Relaxed structures: MoS2

Superlattices of MoS2 and MoSe2 were built with (11-20) interfaces. Each has n planes of S and then n of Se, and n was varied. Each stands free: its atoms and lattice relaxed, so the two kinds of layer share one in-plane lattice. The two pure crystals are given unstrained, in the same structure.

MoSeS (Pm), 1 + 1 superlattice, relaxed in PBE+D3(BJ) (VASP):
{"group": "Pm", "cell": {"a": 5.564, "b": 3.218, "c": 6.473, "beta": 107.36}, "sites": [["Mo", "1a", 0.9944, 0, 0], ["Mo", "1b", 0.5051, 0.5, 0.9984], ["S", "1b", 0.7478, 0.5, 0.7489], ["S", "1b", 0.9198, 0.5, 0.2502], ["Se", "1a", 0.2364, 0, 0.7258], ["Se", "1a", 0.4285, 0, 0.2726]]}

MoSeS (Pc), 2 + 2 superlattice, relaxed in PBE+D3(BJ) (VASP):
{"group": "Pc", "cell": {"a": 6.481, "b": 6.435, "c": 5.569, "beta": 107.09}, "sites": [["Mo", "2a", 0.0007, 0.3694, 0.5055], ["Mo", "2a", 0.0009, 0.1188, 0.9952], ["S", "2a", 0.2522, 0.1229, 0.7522], ["S", "2a", 0.7492, 0.1229, 0.5808], ["Se", "2a", 0.2715, 0.3717, 0.2602], ["Se", "2a", 0.7296, 0.3717, 0.0741]]}
